Computed properties of Cd2Bi2Te5 (P-3m1)

This crystal was derived from Pb2Bi2Te5 (P-3m1) by replacing Pb by Cd.

Structure relaxed by rev-vdW-DF2 in the program VASP.

Computing times, on virtual CPUs of a shared server
Method | k-points | One run
rev-vdW-DF2 (VASP) | 8×8×2 | not given
MS2 (GPAW) | 8×8×2 | 5.7 min on 4 CPUs
One run is the wall time to compute the 9-atom cell from scratch, at fixed geometry with those k-points, plus any analysis of its bands, orbitals and charges, which differs between methods.

The density of states is a broadened average over interpolated bands, and can be 20% or more from the value at the Fermi level itself. The orbitals' densities at the program's own Fermi level add up to more than the rev-vdW-DF2 density of states. Two such values in three are over 10% too low, and some by half.

The crystal is trigonal (P-3m1). Its primitive cell in extended XYZ format, in Å:
9
Lattice="4.525 0 0 -2.2625 3.9187 0 0 0 17.138" pbc="T T T"
Te 2.262 1.306 10.033
Te 2.262 1.306 3.692
Te 0 2.612 13.446
Te 0 0 0
Te 0 2.612 7.105
Cd 0 0 6.174
Cd 0 0 10.964
Bi 0 2.612 1.985
Bi 2.262 1.306 15.153

At 0 K, local-orbital LDA in the program SIESTA finds no imaginary vibration at the zone centre.

Method | Formation energy (eV/atom) | Volume per atom (Å³) | Density of states at E_F (states/eV per atom)
rev-vdW-DF2 | −0.188 | 33.77 | 0.09

It has no band gap in rev-vdW-DF2, and the states at the Fermi level are mainly Te p and Bi p. Local-orbital LDA in the program SIESTA disagrees on the volume per atom, giving 30.87 Å³.